Relaxed structures: HfZrMo4N6

Biaxial strain was applied to HfZrMo4N6 in the (0001) plane. Positive strain is tensile. The atoms and the rest of the lattice relaxed, so that the only stress is the imposed one.

HfZrMo4N6 (R3), -1.6% biaxial strain in the (0001) plane, relaxed in PBE (VASP):
{"group": "R3", "cell": {"a": 4.995, "c": 17.472}, "sites": [["Hf", "3a", 0, 0, 0.4998], ["Mo", "3a", 0, 0, 0.0002], ["Mo", "3a", 0, 0, 0.1666], ["Mo", "3a", 0, 0, 0.334], ["Mo", "3a", 0, 0, 0.833], ["N", "9b", 0.0004, 0.6618, 0.5825], ["N", "9b", 0.0037, 0.3411, 0.7506], ["Zr", "3a", 0, 0, 0.6672]]}

HfZrMo4N6 (R3), -0.8% biaxial strain in the (0001) plane, relaxed in PBE (VASP):
{"group": "R3", "cell": {"a": 5.036, "c": 17.404}, "sites": [["Hf", "3a", 0, 0, 0.4997], ["Mo", "3a", 0, 0, 0.0002], ["Mo", "3a", 0, 0, 0.1666], ["Mo", "3a", 0, 0, 0.3338], ["Mo", "3a", 0, 0, 0.8332], ["N", "9b", 0.0004, 0.6623, 0.5824], ["N", "9b", 0.0038, 0.3414, 0.7506], ["Zr", "3a", 0, 0, 0.6673]]}

HfZrMo4N6 (R3), +0.8% biaxial strain in the (0001) plane, relaxed in PBE (VASP):
{"group": "R3", "cell": {"a": 5.117, "c": 17.268}, "sites": [["Hf", "3a", 0, 0, 0.4994], ["Mo", "3a", 0, 0, 0.0002], ["Mo", "3a", 0, 0, 0.1667], ["Mo", "3a", 0, 0, 0.3335], ["Mo", "3a", 0, 0, 0.8336], ["N", "9b", 0.0005, 0.6635, 0.5823], ["N", "9b", 0.0041, 0.3423, 0.7507], ["Zr", "3a", 0, 0, 0.6676]]}

HfZrMo4N6 (R3), +1.6% biaxial strain in the (0001) plane, relaxed in PBE (VASP):
{"group": "R3", "cell": {"a": 5.157, "c": 17.2}, "sites": [["Hf", "3a", 0, 0, 0.4992], ["Mo", "3a", 0, 0, 0.0002], ["Mo", "3a", 0, 0, 0.1667], ["Mo", "3a", 0, 0, 0.3334], ["Mo", "3a", 0, 0, 0.8338], ["N", "9b", 0.0005, 0.6642, 0.5823], ["N", "9b", 0.0043, 0.3428, 0.7507], ["Zr", "3a", 0, 0, 0.6678]]}

HfZrMo4N6 (R3), +1.6% biaxial strain in the (0001) plane, other dimensions held, relaxed in PBE (VASP):
{"group": "R3", "cell": {"a": 5.157, "c": 17.336}, "sites": [["Hf", "3a", 0, 0, 0.4993], ["Mo", "3a", 0, 0, 0.0003], ["Mo", "3a", 0, 0, 0.1667], ["Mo", "3a", 0, 0, 0.3335], ["Mo", "3a", 0, 0, 0.8338], ["N", "9b", 0.0005, 0.6641, 0.5823], ["N", "9b", 0.0041, 0.3425, 0.7507], ["Zr", "3a", 0, 0, 0.6677]]}
